Relaxed structures: Au5Sn

A uniaxial stress strained Au5Sn along [1-100]. Positive strain is tensile. The atoms and the rest of the lattice relaxed, so that the only stress is the imposed one.

Au5Sn (R32), -1.5% uniaxial strain along [1-100], relaxed in PBE (VASP):
{"group": "C2", "cell": {"a": 8.833, "b": 5.227, "c": 5.72, "beta": 121.04}, "sites": [["Au", "2b", 0, 0.8256, 0.5], ["Au", "4c", 0.1643, 0.336, 0.501], ["Au", "4c", 0.1709, 0.4999, 0.0126], ["Sn", "2a", 0, 0.0025, 0]]}

Au5Sn (R32), -3% uniaxial strain along [1-100], relaxed in PBE (VASP):
{"group": "C2", "cell": {"a": 8.698, "b": 5.272, "c": 5.713, "beta": 120.54}, "sites": [["Au", "2b", 0, 0.8241, 0.5], ["Au", "4c", 0.1652, 0.3351, 0.5021], ["Au", "4c", 0.171, 0.5003, 0.0125], ["Sn", "2a", 0, 0.005, 0]]}

Au5Sn (R32), -4.5% uniaxial strain along [1-100], relaxed in PBE (VASP):
{"group": "C2", "cell": {"a": 8.564, "b": 5.323, "c": 5.703, "beta": 120.07}, "sites": [["Au", "2b", 0, 0.8218, 0.5], ["Au", "4c", 0.166, 0.3337, 0.5031], ["Au", "4c", 0.1711, 0.5014, 0.0126], ["Sn", "2a", 0, 0.0081, 0]]}

Au5Sn (R32), -4.5% uniaxial strain along [1-100], other dimensions held, relaxed in PBE (VASP):
{"group": "C2", "cell": {"a": 8.564, "b": 5.177, "c": 5.658, "beta": 120.3}, "sites": [["Au", "2b", 0, 0.8249, 0.5], ["Au", "4c", 0.1652, 0.333, 0.5008], ["Au", "4c", 0.1704, 0.5021, 0.0102], ["Sn", "2a", 0, 0.005, 0]]}
